Relaxed structures: TiTaCu2

In TiTaCu2, every Ti atom was replaced by Zr or Hf. Each began in the structure of TiTaCu2, and the atoms and the lattice relaxed within its symmetry.

ZrTaCu2 (P-6m2), unstable to distortion according to a learned potential, relaxed in PBEsol:
{"group": "P-6m2", "cell": {"a": 2.809, "c": 9.245}, "sites": [["Cu", "2h", "1/3", "2/3", 0.2607], ["Ta", "1b", 0, 0, 0.5], ["Zr", "1a", 0, 0, 0]]}

ZrTaCu2 (P-6m2), unstable to distortion according to a learned potential, relaxed in r2SCAN+SOC:
{"group": "P-6m2", "cell": {"a": 2.824, "c": 9.354}, "sites": [["Cu", "2h", "1/3", "2/3", 0.2615], ["Ta", "1b", 0, 0, 0.5], ["Zr", "1a", 0, 0, 0]]}

HfTaCu2 (P-6m2), unstable to distortion according to a learned potential, relaxed in PBEsol:
{"group": "P-6m2", "cell": {"a": 2.814, "c": 9.15}, "sites": [["Cu", "2h", "1/3", "2/3", 0.2573], ["Hf", "1a", 0, 0, 0], ["Ta", "1b", 0, 0, 0.5]]}

HfTaCu2 (P-6m2), unstable to distortion according to a learned potential, relaxed in r2SCAN+SOC:
{"group": "P-6m2", "cell": {"a": 2.837, "c": 9.184}, "sites": [["Cu", "2h", "1/3", "2/3", 0.257], ["Hf", "1a", 0, 0, 0], ["Ta", "1b", 0, 0, 0.5]]}

HfTaCu2 (P-6m2), held on the lattice of TiTaCu2, relaxed in r2SCAN:
{"group": "P-6m2", "cell": {"a": 2.744, "c": 9.067}, "sites": [["Cu", "2h", "1/3", "2/3", 0.2561], ["Hf", "1a", 0, 0, 0], ["Ta", "1b", 0, 0, 0.5]]}

HfTaCu2 (P-6m2), held on the lattice of TiTaCu2, relaxed in PBEsol:
{"group": "P-6m2", "cell": {"a": 2.723, "c": 9.023}, "sites": [["Cu", "2h", "1/3", "2/3", 0.2562], ["Hf", "1a", 0, 0, 0], ["Ta", "1b", 0, 0, 0.5]]}

HfTaCu2 (P-6m2), held on the lattice of TiTaCu2, relaxed in r2SCAN+SOC:
{"group": "P-6m2", "cell": {"a": 2.745, "c": 9.059}, "sites": [["Cu", "2h", "1/3", "2/3", 0.2561], ["Hf", "1a", 0, 0, 0], ["Ta", "1b", 0, 0, 0.5]]}
